CaMg5As4 (P-3m1)

The starting structure is a calculated one, made by putting other elements into a structure from the Materials Project or the Crystallography Open Database and relaxing it with the learned potential PET-OMat.

Our DFT code relaxed the cell in HSE06, with our DFT code's soft PAW datasets, plane waves to 420 eV, Gaussian smearing of 0.02 eV. A copy was also relaxed with r2SCAN (our DFT code) and the machine-learned potential PET-OMAD-S.

Computing times, on virtual CPUs of a shared AMD EPYC server
Method | k-points | One run
HSE06 (our DFT code) | 6×6×2 | 1.9 min on 2 CPUs
HSE06 (VASP) | 5×5×2 | not given
r2SCAN (our DFT code) | 6×6×2 | 31 s on 1 CPU
r2SCAN+D4 (our DFT code) | 6×6×2 | 15 s on 1 CPU
HISS (our DFT code) | 5×5×2 | 1.8 min on 2 CPUs
PET-OMAD-S | n/a | under 1 s on 1 CPU
One run is the wall time to compute the 10-atom cell from scratch, at fixed geometry with those k-points, plus any analysis of its bands, orbitals and charges, which differs between methods. Semilocal runs correct the energies, forces and stresses of HSE06 (VASP) and HISS (our DFT code) for a coarse k-mesh, and a single run's time leaves them out.

data_CaMg5As4
_symmetry_space_group_name_H-M 'P-3m1'
_symmetry_Int_Tables_number 164
_cell_length_a 4.311
_cell_length_b 4.311
_cell_length_c 13.837
_cell_angle_alpha 90
_cell_angle_beta 90
_cell_angle_gamma 120
loop_
_atom_site_label
_atom_site_fract_x
_atom_site_fract_y
_atom_site_fract_z
Mg1 0 0 0.5
Mg2 0.3333 0.6667 0.1898
Mg3 0.6667 0.3333 0.3278
Ca1 0 0 0
As1 0.3333 0.6667 0.3881
As2 0.6667 0.3333 0.1298

Property | HSE06 | r2SCAN | PET-OMAD-S
Band gap (eV) | 1.64 | 1.51 | n/a
Formation energy (eV/atom) | −0.903 | −0.951 | −0.776
Volume per atom (Å³) | 22.27 | 22.23 | 21.93
Bulk modulus (GPa) | n/a | n/a | 52
Harmonic-mean electron mass (m_e) | n/a | 0.380 | n/a

In HSE06 the gap is indirect; the valence edge is mainly As p. SG4 typically makes a semiconductor's gap 1.2 eV too narrow. SG4 in the program VASP disagrees on the band gap, giving 0.92 eV. PBEsol in our DFT code disagrees on the band gap, giving 0.93 eV.

At 0 K, PBEsol in our DFT code finds no imaginary vibration at the zone centre.